Relaxed structures: ScTlIn2Cl6

In ScTlIn2Cl6, one Tl atom in 4 was replaced by Mg, Mn or Zn. All runs used one cell of 40 atoms, in which the atoms and the lattice relaxed.

ScTlIn2Cl6 (R3), relaxed in PBEsol (our DFT code):
{"group": "R3", "cell": {"a": 7.564, "c": 18.52}, "sites": [["Cl", "9b", 0.0216, 0.7512, 0.5935], ["Cl", "9b", 0.0883, 0.3705, 0.1047], ["In", "3a", 0, 0, 0.2084], ["In", "3a", 0, 0, 0.7207], ["Sc", "3a", 0, 0, 0.5093], ["Tl", "3a", 0, 0, 0.0002]]}

ScTlIn2Cl6 (R3), relaxed in HSE06 (our DFT code):
{"group": "R3", "cell": {"a": 7.758, "c": 18.86}, "sites": [["Cl", "9b", 0.0304, 0.7607, 0.5914], ["Cl", "9b", 0.0958, 0.3734, 0.1048], ["In", "3a", 0, 0, 0.2173], ["In", "3a", 0, 0, 0.7198], ["Sc", "3a", 0, 0, 0.5077], ["Tl", "3a", 0, 0, 0.9998]]}

Mg substituting for Tl in ScTlIn2Cl6 (R3), 1 in 4, spin-polarized, relaxed in PBEsol (our DFT code):
{"group": "R3", "cell": {"a": 14.092, "c": 20.822}, "sites": [["Cl", "9b", 0.0265, 0.2914, 0.7839], ["Cl", "9b", 0.0286, 0.1684, 0.9311], ["Cl", "9b", 0.0325, 0.6969, 0.946], ["Cl", "9b", 0.0796, 0.9113, 0.4014], ["Cl", "9b", 0.119, 0.4361, 0.9288], ["Cl", "9b", 0.133, 0.6778, 0.4664], ["Cl", "9b", 0.1702, 0.0929, 0.531], ["Cl", "9b", 0.1759, 0.6857, 0.8076], ["In", "3a", 0, 0, 0.2328], ["In", "3a", 0, 0, 0.7498], ["In", "9b", 0.0282, 0.4961, 0.2122], ["In", "9b", 0.1764, 0.3593, 0.0621], ["Mg", "3a", 0, 0, 0.891], ["Sc", "3a", 0, 0, 0.4677], ["Sc", "9b", 0.0017, 0.5111, 0.5281], ["Tl", "9b", 0.1884, 0.3926, 0.3318]]}

Mg substituting for Tl in ScTlIn2Cl6 (R3), 1 in 4, spin-polarized, relaxed in r2SCAN (our DFT code):
{"group": "R3", "cell": {"a": 14.342, "c": 21.082}, "sites": [["Cl", "9b", 0.0233, 0.2843, 0.7852], ["Cl", "9b", 0.0326, 0.1683, 0.9316], ["Cl", "9b", 0.0405, 0.696, 0.9447], ["Cl", "9b", 0.0789, 0.9124, 0.4013], ["Cl", "9b", 0.1143, 0.4328, 0.9274], ["Cl", "9b", 0.1257, 0.6768, 0.4666], ["Cl", "9b", 0.1682, 0.0907, 0.531], ["Cl", "9b", 0.1757, 0.1482, 0.1388], ["In", "3a", 0, 0, 0.233], ["In", "3a", 0, 0, 0.7555], ["In", "9b", 0.0255, 0.4955, 0.2132], ["In", "9b", 0.1783, 0.3599, 0.0617], ["Mg", "3a", 0, 0, 0.896], ["Sc", "3a", 0, 0, 0.4677], ["Sc", "9b", 0.0003, 0.5089, 0.5272], ["Tl", "9b", 0.1888, 0.3915, 0.3315]]}

Mg substituting for Tl in ScTlIn2Cl6 (R3), 1 in 4, spin-polarized, relaxed in HSE06 (our DFT code):
{"group": "R3", "cell": {"a": 14.656, "c": 21.197}, "sites": [["Cl", "9b", 0.0243, 0.2876, 0.7861], ["Cl", "9b", 0.0313, 0.1659, 0.9291], ["Cl", "9b", 0.0395, 0.7019, 0.9435], ["Cl", "9b", 0.0743, 0.9115, 0.4056], ["Cl", "9b", 0.1193, 0.4294, 0.9301], ["Cl", "9b", 0.1274, 0.6719, 0.465], ["Cl", "9b", 0.164, 0.0837, 0.5354], ["Cl", "9b", 0.1809, 0.6985, 0.8056], ["In", "3a", 0, 0, 0.2247], ["In", "3a", 0, 0, 0.7545], ["In", "9b", 0.0239, 0.4988, 0.2099], ["In", "9b", 0.1791, 0.3605, 0.0612], ["Mg", "3a", 0, 0, 0.8949], ["Sc", "3a", 0, 0, 0.4722], ["Sc", "9b", 0.005, 0.5099, 0.5269], ["Tl", "9b", 0.1871, 0.3802, 0.3306]]}

Mg substituting for Tl in ScTlIn2Cl6 (R3), 1 in 4, spin-polarized, relaxed in LDA (SIESTA):
{"group": "R3", "cell": {"a": 13.423, "c": 20.456}, "sites": [["Cl", "9b", 0.0251, 0.2861, 0.783], ["Cl", "9b", 0.0298, 0.689, 0.9478], ["Cl", "9b", 0.0321, 0.1713, 0.935], ["Cl", "9b", 0.0844, 0.9101, 0.3942], ["Cl", "9b", 0.1085, 0.439, 0.9237], ["Cl", "9b", 0.1325, 0.6865, 0.4688], ["Cl", "9b", 0.1602, 0.1497, 0.1437], ["Cl", "9b", 0.178, 0.1032, 0.5235], ["In", "3a", 0, 0, 0.2562], ["In", "3a", 0, 0, 0.7446], ["In", "9b", 0.0329, 0.4932, 0.222], ["In", "9b", 0.1655, 0.3442, 0.0634], ["Mg", "3a", 0, 0, 0.8844], ["Sc", "3a", 0, 0, 0.4595], ["Sc", "9b", 0.1554, 0.818, 0.8612], ["Tl", "9b", 0.1925, 0.4117, 0.33]]}

Zn substituting for Tl in ScTlIn2Cl6 (R3), 1 in 4, spin-polarized, relaxed in PBEsol (our DFT code):
{"group": "R3", "cell": {"a": 14.813, "c": 19.15}, "sites": [["Cl", "9b", 0.0096, 0.3065, 0.7791], ["Cl", "9b", 0.0139, 0.8659, 0.451], ["Cl", "9b", 0.0227, 0.8059, 0.7676], ["Cl", "9b", 0.0433, 0.692, 0.9213], ["Cl", "9b", 0.0466, 0.1679, 0.9198], ["Cl", "9b", 0.1372, 0.0093, 0.6007], ["Cl", "9b", 0.1375, 0.4346, 0.9348], ["Cl", "9b", 0.1758, 0.1171, 0.1118], ["In", "3a", 0, 0, 0.211], ["In", "3a", 0, 0, 0.7267], ["In", "9b", 0.0047, 0.5048, 0.2128], ["In", "9b", 0.0273, 0.5164, 0.7184], ["Sc", "3a", 0, 0, 0.5188], ["Sc", "9b", 0.0014, 0.4991, 0.5103], ["Tl", "9b", 0.0052, 0.505, 0.008], ["Zn", "3a", 0, 0, 0.8697]]}

Zn substituting for Tl in ScTlIn2Cl6 (R3), 1 in 4, spin-polarized, relaxed in HSE06 (our DFT code):
{"group": "R3", "cell": {"a": 15.19, "c": 20.041}, "sites": [["Cl", "9b", 0.0032, 0.2941, 0.7814], ["Cl", "9b", 0.0255, 0.8762, 0.4473], ["Cl", "9b", 0.0277, 0.8072, 0.771], ["Cl", "9b", 0.0412, 0.1613, 0.9184], ["Cl", "9b", 0.0544, 0.7047, 0.9233], ["Cl", "9b", 0.1126, 0.4134, 0.9349], ["Cl", "9b", 0.1431, 0.0255, 0.5896], ["Cl", "9b", 0.18, 0.1095, 0.1203], ["In", "3a", 0, 0, 0.2114], ["In", "3a", 0, 0, 0.7326], ["In", "9b", 0.0194, 0.5083, 0.2161], ["In", "9b", 0.0336, 0.5117, 0.7136], ["Sc", "3a", 0, 0, 0.5137], ["Sc", "9b", 0.0071, 0.4968, 0.5124], ["Tl", "9b", 0.0013, 0.5097, 0.0064], ["Zn", "3a", 0, 0, 0.8715]]}
